Crystal record: Li2IrMoO6 (R-3)

This crystal was derived from Li2IrReO6 (R-3; itself made from LiOsO3 by substitution) by replacing Re by Mo.

Method
The geometry is from PBE (VASP, 520 eV cutoff) under symmetry constraints. Values from the machine-learned potential PET-OMat-S follow a separate relaxation.

Computing times, on virtual CPUs of a shared server
Method | k-points | One run
PBE (VASP) | 8×8×8 | 4.7 min on 2 CPUs
PET-OMat-S | n/a | under 1 s on 1 CPU
One run is the wall time to compute the 10-atom cell from scratch, at fixed geometry with those k-points, plus any analysis of its bands, orbitals and charges, which differs between methods.

The density of states is a broadened average over interpolated bands, and can be 20% or more from the value at the Fermi level itself. PBE often misses the gap of magnetic compounds like this one. Bulk Li2IrMoO6 was computed with parallel spins. At its relaxed geometry under PBE, one antiparallel start ends about 30 meV per magnetic atom higher, and no other order was tried.

Properties
Property | Method and value
Formation energy (eV/atom) | PBE gives −1.637
Spin moment per atom (μB) | PBE gives 0.10
Volume per atom (Å³) | PBE gives 10.28, PET-OMat-S gives 10.27
Bulk modulus (GPa) | PET-OMat-S gives 154
Density of states at E_F (states/eV per atom) | PBE gives 0.48

It has no band gap in PBE, and the states at the Fermi level are mainly Ir d and O p.

Stability
At 0 K, PET-OMat-S finds no imaginary vibration in a supercell of 80 atoms.

Structure
The crystal is trigonal, R-3 (No. 148, hexagonal axes), with a = 5.149 Å, c = 13.436 Å. Its sites are Li 6c (0, 0, 0.2716); O 18f (0.0500, 0.3416, 0.0835); Mo 3b (0, 0, 1/2); Ir 3a (0, 0, 0).